Relaxed structures from a DFT study of interstitial P in HfSiO4 (I41/amd)

They can include metastable forms and reference structures, such as a clean host or a free molecule. Learned potentials proposed many of the starting structures, and made any amorphous part.

A periodic cell (Hf42O168PSi42, charge -5), relaxed in r2SCAN:
253
Lattice="-13.1625 0 5.9708 -6.5812 -13.1625 0 3.2906 3.2906 14.927" pbc="T T T"
O -4.494 -8.212 0.315
Si -3.29 -4.963 0.758
O -7.825 -12.238 1.084
O -6.561 -10.199 1.234
O -3.283 -6.188 1.826
O -3.293 -3.745 1.835
O -10.03 -12.755 1.89
Si -6.577 -4.936 2.24
Si -6.689 -11.531 2.271
Hf -3.279 -1.618 2.251
O -7.79 -8.179 2.669
O -5.349 -8.185 2.682
O -5.361 -1.669 2.654
O -1.218 -1.665 2.669
O -7.794 -4.929 3.316
O -5.359 -4.938 3.315
O -11.95 -11.481 3.355
O -7.831 -11.457 3.472
O -5.474 -11.167 3.514
Si -6.575 -8.194 3.748
Hf -3.286 -4.956 3.722
Hf -9.865 -4.9 3.74
Si -6.571 -1.646 3.739
Hf -9.881 -11.526 3.757
O -9.823 -2.825 4.093
O -9.883 -9.426 4.157
O -9.867 -6.992 4.154
O -3.271 -7.003 4.165
O -3.291 -2.878 4.165
O -3.299 -0.44 4.183
O -13.168 -9.438 4.811
O -13.156 -7.012 4.805
O -6.566 -6.961 4.814
O -6.548 -2.872 4.796
O 0.052 -0.451 4.797
O -6.557 -0.43 4.813
O -6.655 -9.347 4.894
Hf -13.211 -11.525 5.237
Hf -6.575 -11.474 5.227
Si -9.876 -8.206 5.231
Hf -13.159 -4.945 5.227
Hf -6.579 -4.913 5.234
Si -3.299 -1.663 5.245
Si -9.91 -1.594 5.238
O -17.566 -11.229 5.436
O -15.228 -11.578 5.595
O -11.081 -4.93 5.636
O -8.653 -4.901 5.638
O -4.499 -4.935 5.643
O -2.065 -4.935 5.649
O -11.108 -11.501 5.664
O -8.671 -11.512 5.698
O -11.166 -2.078 6.161
O -8.6 -1.738 6.213
O -15.226 -8.247 6.302
O -11.096 -8.228 6.308
O -8.67 -8.196 6.323
O -4.489 -8.234 6.302
O -4.51 -1.666 6.331
O -2.085 -1.64 6.329
Si -16.513 -11.811 6.697
Si -9.896 -11.505 6.741
Hf -13.162 -8.251 6.723
Hf -6.581 -8.213 6.722
Si -9.868 -4.878 6.737
Si -3.283 -4.932 6.719
Hf -13.154 -1.73 6.717
Hf -6.617 -1.634 6.745
O -13.181 -10.302 7.133
O -13.158 -6.2 7.149
O -6.572 -6.144 7.139
O -13.21 -3.804 7.093
O -6.545 -3.723 7.126
O -6.59 -10.283 7.164
O -6.527 0.437 7.165
O -0.018 0.416 7.157
P -11.862 0.314 7.38
O -16.541 -10.372 7.738
O -9.882 -10.286 7.824
O -3.279 -6.152 7.791
O -9.876 -6.146 7.77
O -9.83 -3.708 7.849
O -3.279 -3.721 7.806
O -3.307 0.437 7.822
Hf -9.974 -1.324 7.968
O -9.097 0.587 7.99
Si -13.185 -11.501 8.243
Hf -16.462 -8.348 8.192
Hf -9.864 -8.193 8.22
Hf -3.258 -8.238 8.197
Si -13.16 -4.972 8.217
Si -6.565 -4.926 8.214
Hf -3.304 -1.633 8.219
Si -0.009 1.643 8.213
O -14.373 -8.255 8.634
O -11.94 -8.235 8.637
O -7.785 -8.208 8.614
O -5.346 -8.22 8.621
O -7.798 -1.677 8.594
O -1.223 -1.643 8.637
O -11.925 -2.056 8.696
O -5.354 -1.654 8.658
O -11.916 -11.516 9.284
O -11.955 -4.969 9.307
O -14.379 -4.946 9.294
O -7.771 -4.938 9.297
O -5.343 -4.924 9.285
O -1.222 1.636 9.298
O 1.214 1.641 9.284
O -14.282 -11.295 9.424
Hf -16.523 -11.536 9.596
Hf -9.882 -11.503 9.716
Si -13.157 -8.225 9.715
Si -6.568 -8.223 9.696
Hf -9.864 -4.866 9.684
Hf -3.279 -4.947 9.706
Si -13.13 -1.692 9.695
Si -6.616 -1.639 9.691
Si -0.002 -1.639 9.705
O -16.424 -9.44 10.105
O -9.842 -9.43 10.139
O -9.849 -7 10.106
O -3.257 -7.013 10.085
O -3.283 -2.862 10.127
O -9.958 -0.445 10.104
O -3.282 -0.423 10.13
O -9.829 -2.983 10.327
O -6.61 -9.457 10.743
O -13.089 -9.4 10.838
O -13.177 -6.997 10.781
O -6.579 -6.994 10.754
O -13.232 -2.867 10.842
O -6.599 -2.843 10.795
O -6.598 -0.416 10.772
O 0.002 -0.423 10.784
Hf -13.178 -11.488 11.2
Si -16.431 -8.234 11.189
Si -9.851 -8.198 11.205
Si -3.273 -8.242 11.168
Hf -13.155 -4.928 11.206
Hf -6.596 -4.921 11.191
Si -9.887 -1.644 11.184
Si -3.292 -1.642 11.201
Hf 0.002 1.668 11.194
O -8.649 -4.977 11.611
O -4.495 -4.944 11.608
O -2.062 -4.93 11.601
O -2.067 1.648 11.627
O -4.497 1.657 11.618
O 2.065 1.665 11.576
O -17.69 -11.547 11.685
O -15.212 -11.546 11.655
O -11.11 -4.99 11.652
O -4.539 -8.276 12.138
O -15.216 -8.239 12.277
O -11.06 -8.194 12.281
O -8.637 -8.205 12.295
O -11.087 -1.63 12.307
O -8.667 -1.567 12.29
O -4.51 -1.632 12.274
O -2.073 -1.636 12.278
Hf -13.11 -8.219 12.702
Hf -6.546 -8.178 12.691
Si -9.861 -4.951 12.683
Si -3.276 -4.939 12.691
Hf -13.161 -1.631 12.679
Hf -6.598 -1.623 12.679
Hf 0.002 -1.641 12.694
Si -9.863 1.628 12.691
Si -3.286 1.651 12.7
O -6.668 -6.065 13.024
O -13.144 -10.294 13.128
O -6.546 -10.306 13.098
O -13.164 -6.146 13.111
O -13.154 -3.707 13.124
O -6.574 -3.674 13.119
O -6.561 0.428 13.12
O 0 0.426 13.099
O -3.284 -3.695 13.74
O -16.434 -10.308 13.767
O -9.857 -10.295 13.778
O -9.827 -6.149 13.791
O -3.247 -6.133 13.774
O -9.849 -3.722 13.757
O -9.863 0.433 13.808
O -3.295 0.428 13.769
Hf -9.711 -8.229 14.219
Si -13.15 -4.929 14.185
Si -6.575 -4.918 14.169
Hf -9.872 -1.635 14.172
Hf -3.294 -1.648 14.188
Si -6.569 1.643 14.194
Si -0.006 1.642 14.183
Hf -3.252 -8.237 14.313
O -5.39 -7.807 14.31
O -7.649 -8.31 14.647
O -14.331 -8.215 14.578
O -11.88 -8.212 14.592
O -11.941 -1.647 14.612
O -7.797 -1.648 14.599
O -5.361 -1.639 14.599
O -1.218 -1.643 14.6
O -5.352 -4.921 15.239
O -1.238 1.624 15.242
O -14.365 -4.928 15.261
O -11.925 -4.93 15.254
O -7.776 -4.938 15.268
O -7.79 1.633 15.265
O -5.347 1.636 15.263
O 1.184 1.608 15.281
Si -6.199 -8.308 15.697
Si -13.108 -8.223 15.659
Hf -3.269 -4.959 15.669
Hf -9.844 -4.937 15.667
Si -6.578 -1.659 15.678
Hf -9.868 1.649 15.67
Hf -3.28 1.651 15.689
O -16.413 -9.444 16.031
O -9.834 -9.442 16.099
O -9.807 -7.008 16.089
O -9.848 -2.866 16.08
O -3.286 -2.853 16.08
O -9.876 -0.434 16.1
O -3.292 -0.426 16.091
O -13.129 -9.453 16.706
O -13.134 -6.989 16.717
O -6.586 -0.435 16.745
O -6.44 -7.041 16.77
O -13.166 -2.856 16.754
O -6.573 -2.875 16.752
Si -9.835 -8.222 17.175
Hf -6.547 -4.981 17.165
Hf -13.141 -4.933 17.164
Si -9.868 -1.655 17.166
Hf -6.582 1.656 17.184
O -11.053 -4.913 17.556
O -8.632 -4.945 17.582
O -8.68 1.645 17.583
O -4.49 1.664 17.577
O -15.214 -8.253 18.176
O -11.074 -8.214 18.217
O -11.095 -1.686 18.23
O -8.654 -1.651 18.245
Hf -13.166 -8.193 18.662
Si -9.853 -4.938 18.656
Si -9.907 1.65 18.66
O -13.068 -6.082 18.996
O -6.632 2.859 19.005
O -13.16 -3.696 19.082
O -9.977 0.381 19.67
O -9.941 2.846 19.753
Si -13.145 -4.935 20.142
O -11.955 -1.674 20.558

A periodic cell (Hf42O168PSi42, charge -4, atomic moments summing to 0.6 μB), relaxed in r2SCAN:
253
Lattice="-13.1625 0 5.9708 -6.5812 -13.1625 0 3.2906 3.2906 14.927" pbc="T T T"
O -4.491 -8.203 0.321
Si -3.293 -4.947 0.757
O -7.795 -12.276 1.073
O -6.563 -10.201 1.235
O -3.287 -6.168 1.83
O -3.3 -3.734 1.839
O -10.024 -12.761 1.886
Si -6.652 -11.555 2.242
Si -6.579 -4.935 2.24
Hf -3.301 -1.619 2.253
O -7.791 -8.177 2.667
O -5.349 -8.179 2.685
O -5.378 -1.671 2.666
O -1.234 -1.652 2.666
O -7.797 -4.941 3.316
O -5.366 -4.924 3.323
O -11.95 -11.481 3.357
O -7.807 -11.491 3.45
O -5.452 -11.209 3.497
Hf -9.869 -11.529 3.749
Si -6.577 -8.195 3.747
Hf -9.868 -4.949 3.724
Hf -3.29 -4.942 3.726
Si -6.592 -1.639 3.744
O -9.802 -2.882 4.083
O -9.875 -9.438 4.157
O -9.869 -7.011 4.153
O -3.275 -6.994 4.165
O -3.301 -2.873 4.169
O -3.31 -0.44 4.184
O -13.171 -9.432 4.818
O -13.155 -7.008 4.809
O -6.57 -6.965 4.819
O -6.602 -2.858 4.814
O 0.046 -0.457 4.805
O -6.577 -0.425 4.823
O -6.647 -9.356 4.884
Hf -13.206 -11.516 5.241
Hf -6.574 -11.478 5.212
Si -9.875 -8.222 5.233
Hf -13.164 -4.937 5.229
Hf -6.585 -4.916 5.235
Si -9.895 -1.702 5.209
Si -3.313 -1.658 5.249
O -15.248 -11.559 5.614
O -11.084 -4.945 5.633
O -8.657 -4.926 5.641
O -4.508 -4.927 5.646
O -2.072 -4.938 5.649
O -11.11 -11.502 5.668
O -8.672 -11.515 5.687
O -11.115 -2.018 6.212
O -15.227 -8.231 6.31
O -11.095 -8.231 6.31
O -8.67 -8.2 6.325
O -4.49 -8.225 6.308
O -4.529 -1.662 6.329
O -8.669 -1.633 6.273
O -2.099 -1.637 6.333
Si -16.531 -11.658 6.722
Si -9.894 -11.508 6.738
Hf -13.164 -8.238 6.727
Hf -6.58 -8.213 6.722
Si -9.874 -4.907 6.729
Si -3.29 -4.931 6.722
Hf -13.19 -1.688 6.713
Hf -6.631 -1.62 6.747
O -13.183 -10.294 7.139
O -13.157 -6.18 7.148
O -6.575 -6.138 7.138
O -13.201 -3.778 7.093
O -6.572 -3.711 7.132
O -6.59 -10.283 7.157
O -6.538 0.44 7.165
O -0.012 0.415 7.151
P -11.8 0.301 7.306
O -16.518 -10.331 7.785
O -9.878 -10.289 7.822
O -9.882 -6.15 7.789
O -3.285 -6.148 7.796
O -9.841 -3.727 7.834
O -3.285 -3.719 7.807
O -3.307 0.435 7.82
O -9.198 0.534 7.94
Si -13.179 -11.498 8.239
Hf -16.46 -8.289 8.211
Hf -9.866 -8.208 8.223
Hf -3.262 -8.233 8.206
Si -13.163 -4.951 8.215
Si -6.573 -4.921 8.213
Hf -3.307 -1.636 8.22
Hf -9.973 -1.481 8.18
Si -0.009 1.643 8.207
O -14.372 -8.233 8.639
O -11.94 -8.228 8.641
O -7.79 -8.208 8.615
O -5.349 -8.219 8.623
O -7.8 -1.667 8.62
O -1.225 -1.643 8.634
O -11.959 -2.052 8.71
O -5.364 -1.645 8.65
O -11.921 -11.508 9.289
O -11.956 -4.954 9.305
O -14.382 -4.934 9.293
O -7.783 -4.93 9.294
O -5.351 -4.919 9.286
O -1.222 1.637 9.293
O 1.215 1.643 9.279
O -14.299 -11.341 9.405
Hf -16.49 -11.52 9.645
Hf -9.878 -11.503 9.714
Si -13.157 -8.218 9.72
Si -6.572 -8.222 9.696
Hf -9.869 -4.884 9.684
Hf -3.281 -4.944 9.708
Si -13.166 -1.695 9.708
Si -6.604 -1.635 9.704
Si -0.005 -1.638 9.706
O -16.417 -9.426 10.119
O -9.846 -9.425 10.136
O -9.854 -6.991 10.122
O -3.257 -7.014 10.089
O -3.288 -2.858 10.125
O -9.95 -0.424 10.147
O -3.288 -0.421 10.128
O -9.834 -2.871 10.157
O -6.613 -9.456 10.743
O -13.109 -9.405 10.831
O -13.166 -6.993 10.788
O -6.593 -6.99 10.752
O -13.264 -2.872 10.846
O -6.586 -2.844 10.797
O -6.593 -0.414 10.782
O -0.002 -0.421 10.783
Hf -13.172 -11.488 11.201
Si -16.431 -8.221 11.2
Si -9.855 -8.201 11.211
Si -3.277 -8.244 11.171
Hf -13.164 -4.929 11.209
Hf -6.593 -4.921 11.192
Si -9.886 -1.647 11.204
Si -3.292 -1.639 11.201
Hf -0.002 1.665 11.191
O -15.223 -11.538 11.639
O -11.099 -4.929 11.632
O -8.666 -4.908 11.594
O -4.5 -4.936 11.604
O -2.064 -4.928 11.601
O 2.064 1.648 11.572
O -4.501 1.66 11.618
O -2.072 1.651 11.622
O -17.683 -11.535 11.674
O -4.548 -8.27 12.136
O -15.216 -8.222 12.287
O -11.065 -8.204 12.285
O -8.642 -8.209 12.299
O -11.091 -1.677 12.303
O -8.664 -1.616 12.287
O -4.511 -1.63 12.274
O -2.073 -1.632 12.277
Hf -13.114 -8.22 12.711
Hf -6.551 -8.178 12.691
Si -9.864 -4.935 12.688
Si -3.28 -4.928 12.687
Hf -13.175 -1.635 12.684
Hf -6.588 -1.629 12.685
Hf -0.001 -1.637 12.692
Si -9.865 1.631 12.694
Si -3.289 1.653 12.699
O -6.683 -6.067 13.021
O -13.153 -10.297 13.123
O -6.555 -10.304 13.097
O -13.151 -6.145 13.111
O -13.159 -3.712 13.127
O -6.575 -3.679 13.119
O -6.574 0.428 13.118
O -0.01 0.429 13.096
O -3.286 -3.687 13.738
O -16.432 -10.308 13.77
O -9.86 -10.295 13.78
O -9.835 -6.151 13.773
O -3.262 -6.118 13.772
O -9.853 -3.724 13.777
O -9.862 0.422 13.792
O -3.3 0.43 13.769
Hf -9.72 -8.232 14.226
Si -13.15 -4.932 14.191
Si -6.58 -4.923 14.17
Hf -9.873 -1.646 14.185
Hf -3.292 -1.645 14.188
Si -6.577 1.644 14.193
Si -0.021 1.643 14.179
Hf -3.265 -8.224 14.293
O -5.391 -7.814 14.318
O -14.334 -8.222 14.589
O -11.886 -8.224 14.603
O -7.799 -1.653 14.596
O -11.945 -1.647 14.609
O -5.364 -1.643 14.596
O -1.22 -1.633 14.601
O -7.652 -8.313 14.652
O -5.356 -4.924 15.24
O -1.248 1.626 15.246
O -14.369 -4.933 15.263
O -11.927 -4.932 15.26
O -7.78 -4.949 15.271
O -7.795 1.635 15.268
O -5.358 1.639 15.265
O 1.169 1.605 15.278
Si -6.205 -8.317 15.693
Si -13.113 -8.231 15.672
Hf -3.271 -4.959 15.667
Hf -9.846 -4.941 15.675
Si -6.581 -1.661 15.674
Hf -9.874 1.646 15.668
Hf -3.291 1.653 15.689
O -16.419 -9.449 16.037
O -9.84 -9.444 16.107
O -9.818 -7.01 16.092
O -9.854 -2.865 16.086
O -3.282 -2.85 16.08
O -9.876 -0.436 16.093
O -3.301 -0.422 16.095
O -13.137 -9.459 16.733
O -13.138 -6.998 16.731
O -6.589 -0.439 16.739
O -6.427 -7.053 16.771
O -13.166 -2.855 16.755
O -6.577 -2.878 16.752
Si -9.842 -8.222 17.183
Hf -6.546 -4.995 17.16
Hf -13.139 -4.932 17.167
Si -9.871 -1.651 17.168
Hf -6.591 1.653 17.177
O -11.05 -4.907 17.558
O -8.629 -4.949 17.587
O -8.676 1.639 17.584
O -4.51 1.673 17.583
O -15.223 -8.265 18.189
O -11.079 -8.218 18.233
O -11.095 -1.67 18.235
O -8.654 -1.652 18.243
Hf -13.177 -8.188 18.682
Si -9.852 -4.935 18.659
Si -9.907 1.648 18.655
O -13.049 -6.07 18.994
O -13.162 -3.686 19.084
O -6.657 2.836 19.078
O -9.946 0.392 19.683
O -9.966 2.848 19.738
Si -13.144 -4.926 20.145
O -14.285 -7.835 20.369
O -11.956 -1.66 20.562

A periodic cell (Hf42O168PSi42, charge -3), relaxed in r2SCAN:
253
Lattice="-13.1625 0 5.9708 -6.5812 -13.1625 0 3.2906 3.2906 14.927" pbc="T T T"
O -4.512 -8.241 0.317
Si -3.335 -4.961 0.724
O -6.395 -12.625 1.056
O -6.584 -10.26 1.169
O -9.887 -12.733 1.833
O -3.367 -6.185 1.781
O -3.434 -3.743 1.767
Si -6.551 -11.504 2.226
Si -6.599 -4.945 2.234
Hf -3.216 -1.696 2.334
O -1.042 -1.084 2.449
O -5.376 -8.234 2.645
O -5.403 -1.531 2.557
O -7.802 -8.213 2.656
O -11.936 -11.51 3.315
O -7.778 -11.499 3.294
O -5.416 -5.009 3.333
O -7.827 -4.943 3.301
Hf -9.848 -11.582 3.724
Si -6.584 -8.231 3.734
Hf -9.873 -4.935 3.743
Hf -3.31 -4.881 3.721
Si -6.532 -1.656 3.724
P -1.692 -2.982 3.995
O -9.861 -9.457 4.137
O -9.88 -7.018 4.149
O -3.336 -7.038 4.113
O -9.855 -2.857 4.145
O -4.111 -2.857 4.181
O -3.305 -0.44 4.174
O -13.16 -9.45 4.803
O -6.575 -9.448 4.811
O -13.167 -7.014 4.787
O -6.602 -7.022 4.823
O -6.673 -2.866 4.812
O -6.524 -0.439 4.815
O 0.012 -0.415 4.827
Hf -6.572 -11.55 5.22
Hf -13.132 -11.533 5.222
Si -9.869 -8.245 5.218
Hf -13.167 -4.925 5.234
Hf -6.574 -4.931 5.218
Si -3.223 -1.791 5.172
Si -9.839 -1.641 5.23
O -17.619 -11.466 5.603
O -15.205 -11.518 5.641
O -11.074 -11.51 5.642
O -8.639 -11.517 5.643
O -11.082 -4.904 5.635
O -8.657 -4.949 5.641
O -2.09 -5.213 5.708
O -4.538 -5.015 5.679
O -15.231 -8.222 6.298
O -11.086 -8.245 6.297
O -8.658 -8.228 6.305
O -4.508 -8.227 6.311
O -11.06 -1.639 6.298
O -8.63 -1.628 6.311
O -4.45 -1.64 6.357
O -2.09 -1.538 6.429
Si -16.429 -11.503 6.713
Si -9.857 -11.513 6.719
Hf -13.158 -8.231 6.705
Hf -6.582 -8.226 6.713
Si -3.308 -5.013 6.735
Si -9.872 -4.929 6.722
Hf -6.522 -1.652 6.714
Hf -13.151 -1.585 6.749
O -13.147 -10.303 7.127
O -6.575 -10.283 7.143
O -13.064 -6.165 7.056
O -6.605 -6.163 7.147
O -13.251 -3.74 7.145
O -6.58 -3.724 7.135
O -6.562 0.431 7.133
O 0.033 0.452 7.146
O -16.44 -10.291 7.796
O -9.857 -10.283 7.792
O -9.893 -6.148 7.796
O -3.273 -3.765 7.789
O -9.857 -3.717 7.806
O -9.865 0.444 7.791
O -3.298 0.471 7.836
O -3.356 -6.183 7.864
Si -13.152 -11.515 8.21
Si -6.564 -11.499 8.219
Hf -16.453 -8.208 8.225
Hf -9.874 -8.217 8.209
Hf -3.289 -8.232 8.223
Si -13.197 -4.998 8.193
Si -6.6 -4.938 8.214
Hf -9.871 -1.641 8.208
Hf -3.267 -1.637 8.175
O -14.368 -8.244 8.615
O -11.943 -8.212 8.619
O -7.8 -8.224 8.631
O -5.363 -8.232 8.634
O -11.908 -1.699 8.61
O -7.788 -1.638 8.631
O -5.356 -1.644 8.633
O -1.21 -1.64 8.674
O -14.394 -5.416 9.187
O -18.509 -11.507 9.293
O -14.37 -11.517 9.288
O -11.942 -11.498 9.295
O -11.976 -4.889 9.273
O -7.814 -4.934 9.299
O -5.386 -4.934 9.3
O -1.199 1.657 9.3
O 1.235 1.659 9.3
Hf -16.445 -11.512 9.701
Hf -9.864 -11.515 9.699
Si -13.159 -8.196 9.708
Si -6.582 -8.224 9.707
Hf -9.909 -4.912 9.718
Hf -3.303 -4.934 9.701
Si -13.16 -1.695 9.712
Si -6.573 -1.638 9.704
Si 0.016 -1.647 9.711
O -16.445 -9.455 10.131
O -9.868 -9.434 10.115
O -9.867 -7.003 10.114
O -3.286 -7.01 10.141
O -3.294 -2.874 10.117
O -9.858 -0.417 10.112
O -3.292 -0.413 10.126
O -9.829 -2.851 10.151
O -13.163 -9.435 10.773
O -6.576 -9.439 10.79
O -13.104 -7.015 10.82
O -6.578 -7.009 10.787
O -6.569 -2.857 10.786
O -6.563 -0.418 10.785
O 0.03 -0.427 10.788
O -12.523 -2.724 10.999
Hf -13.231 -4.818 11.15
Hf -13.151 -11.5 11.196
Si -16.457 -8.218 11.193
Si -9.864 -8.217 11.194
Si -3.282 -8.228 11.206
Hf -6.594 -4.93 11.194
Si -9.852 -1.617 11.213
Si -3.288 -1.646 11.177
Hf 0.016 1.644 11.205
O -17.652 -11.517 11.621
O -15.221 -11.517 11.616
O -11.094 -4.968 11.6
O -8.657 -4.937 11.621
O -4.513 -4.935 11.608
O -2.073 -4.935 11.616
O 2.093 1.643 11.609
O -4.498 1.656 11.606
O -2.063 1.653 11.61
O -2.068 -1.647 12.25
O -15.243 -8.224 12.28
O -11.069 -8.231 12.284
O -8.642 -8.217 12.27
O -4.501 -8.227 12.278
O -8.601 -1.64 12.264
O -4.498 -1.647 12.268
O -10.964 -1.452 12.391
Si -16.435 -11.51 12.698
Hf -13.155 -8.186 12.671
Hf -6.569 -8.233 12.697
Si -9.891 -4.934 12.682
Si -3.295 -4.93 12.684
Hf 0.002 -1.651 12.682
Hf -13.101 -1.628 12.681
Hf -6.565 -1.638 12.688
Si -3.282 1.65 12.686
O -13.151 -10.287 13.098
O -6.553 -10.311 13.098
O -13.142 -6.155 13.127
O -6.576 -6.154 13.105
O -13.249 -3.711 13.116
O -6.575 -3.718 13.101
O -6.565 0.44 13.107
O 0.004 0.421 13.085
O -3.294 0.423 13.749
O -16.448 -10.289 13.771
O -9.868 -10.291 13.755
O -9.874 -6.143 13.774
O -3.292 -6.143 13.763
O -9.884 -3.708 13.756
O -3.297 -3.711 13.756
O -9.808 0.467 13.812
Hf -9.87 -8.223 14.178
Hf -3.257 -8.212 14.177
Si -13.183 -4.933 14.179
Si -6.58 -4.935 14.18
Hf -9.844 -1.62 14.189
Hf -3.293 -1.638 14.168
Si 0.01 1.628 14.185
Si -6.563 1.663 14.182
O -1.233 -1.68 14.54
O -14.381 -8.221 14.603
O -11.94 -8.217 14.592
O -7.785 -8.23 14.585
O -5.35 -8.24 14.6
O -11.92 -1.653 14.617
O -7.781 -1.643 14.597
O -5.359 -1.645 14.596
O -1.237 1.643 15.201
O 1.23 1.589 15.241
O -14.384 -4.959 15.282
O -11.955 -4.907 15.256
O -7.8 -4.93 15.253
O -5.365 -4.932 15.259
O -7.777 1.665 15.266
O -5.351 1.654 15.264
Si -13.155 -8.224 15.669
Si -6.573 -8.241 15.678
Hf -9.875 -4.929 15.663
Hf -3.288 -4.928 15.672
Si -6.571 -1.648 15.681
Hf -9.846 1.651 15.686
Hf -3.256 1.662 15.679
O -16.443 -9.442 16.096
O -9.888 -9.411 16.057
O -9.861 -6.995 16.089
O -9.859 -2.866 16.095
O -3.306 -2.86 16.069
O -9.856 -0.426 16.103
O -3.289 -0.433 16.085
O -6.577 -7.005 16.734
O -13.15 -9.438 16.752
O -13.146 -7.01 16.752
O -13.145 -2.863 16.766
O -6.582 -2.868 16.753
O -6.579 -0.428 16.753
Si -9.857 -8.22 17.161
Hf -6.579 -4.952 17.17
Hf -13.162 -4.936 17.165
Si -9.863 -1.65 17.174
Hf -6.548 1.648 17.171
O -11.085 -4.946 17.567
O -8.653 -4.944 17.571
O -4.5 1.648 17.595
O -8.635 1.65 17.582
O -15.219 -8.226 18.244
O -11.071 -8.232 18.243
O -11.084 -1.651 18.246
O -8.646 -1.652 18.246
Si -9.87 -4.944 18.649
Hf -13.138 -8.225 18.657
Si -9.853 1.64 18.665
O -13.14 -6.151 19.064
O -13.162 -3.73 19.065
O -6.558 2.868 19.073
O -9.853 0.413 19.72
O -9.862 2.872 19.722
Si -13.158 -4.94 20.151
O -11.967 -1.672 20.56

A periodic cell (Hf16O64PSi16, charge -1), relaxed in r2SCAN:
97
Lattice="6.5812 -6.5812 5.9708 6.5812 6.5812 5.9708 -6.5812 -6.5812 5.9708" pbc="T T T"
O 1.24 -1.647 2.696
O -1.155 -1.331 2.679
Si 0.01 -1.591 3.758
Hf 3.288 1.6 3.76
O 3.292 -0.503 4.128
O 3.317 -2.91 4.164
O -0.074 -2.868 4.77
O 0.03 -0.436 4.895
Si 3.278 -1.69 5.236
Hf 0.033 -4.951 5.261
O 4.481 1.489 5.541
O 2.064 1.41 5.557
O -2.09 -4.956 5.702
O 4.514 -4.953 5.664
O 2.089 -4.95 5.665
O -4.547 -4.952 5.756
O 2.045 -1.736 6.29
O 4.486 -1.643 6.326
Si 3.302 -4.942 6.744
Hf -0.021 -1.647 6.737
Hf 6.564 -1.635 6.749
Si 3.274 1.538 6.683
Si -3.298 -4.941 6.79
Hf 6.587 4.962 6.753
O 6.604 -6.118 7.117
O 0.009 -3.721 7.13
O 6.574 0.437 7.129
O 6.934 2.854 7.102
O -0.013 -6.147 7.157
O 6.547 -3.698 7.162
O -3.273 -6.172 7.841
O -3.296 -3.718 7.847
O 3.296 -3.722 7.811
O 3.068 0.333 7.786
O 3.323 -6.128 7.851
P 4.398 2.734 8.113
Hf -3.281 -8.257 8.237
Hf 3.282 -8.201 8.236
Si 0.004 -4.926 8.224
Si 6.574 -4.927 8.223
Hf 3.264 -1.671 8.226
Si 6.646 1.657 8.201
O -1.212 -8.249 8.646
O 1.203 -8.222 8.63
O -1.226 -1.661 8.647
O 1.2 -1.699 8.652
O 5.348 -1.654 8.654
O 7.778 -1.62 8.667
O -1.209 -4.912 9.289
O 1.219 -4.93 9.304
O 5.375 -4.932 9.318
O 7.795 -4.939 9.282
O 7.844 1.628 9.318
O 5.488 1.467 9.414
Si 0.002 -8.235 9.723
Hf 3.309 -4.97 9.729
Si -0.015 -1.659 9.729
Si 6.561 -1.644 9.739
Hf 9.892 1.619 9.711
Hf 3.241 1.516 9.891
O 3.302 -0.524 10.142
O 9.918 -0.443 10.103
O 3.095 -9.466 10.237
O 3.275 -7.024 10.16
O 3.278 -2.925 10.166
O 9.821 -2.873 10.189
O -0.006 -9.438 10.815
O 0.011 -7.016 10.793
O -0.042 -2.865 10.816
O 6.61 -2.868 10.809
O 0.021 -0.431 10.793
O 6.534 -0.443 10.829
Hf -0.007 -11.51 11.226
Si 3.237 -8.234 11.248
Hf 0.02 -4.943 11.2
Hf 6.611 -4.947 11.214
Si 3.296 -1.714 11.239
Si 9.854 -1.626 11.237
O 2.116 -5.012 11.595
O 4.538 -4.963 11.638
O 8.614 -1.359 12.245
O 4.481 -8.243 12.303
O 4.517 -1.691 12.304
O 2.08 -1.636 12.306
O 11.106 -1.566 12.279
O 2.048 -8.179 12.359
Si 3.309 -4.963 12.697
Hf 6.603 -1.641 12.71
O 6.615 -3.739 13.114
O 9.458 -3.457 13.109
O 6.584 -6.172 13.16
O 3.309 -6.165 13.789
O 3.308 -3.742 13.769
Hf 3.276 -8.233 14.231
Si 6.603 -4.94 14.211
O 5.381 -4.927 15.281
O 7.802 -4.926 15.314
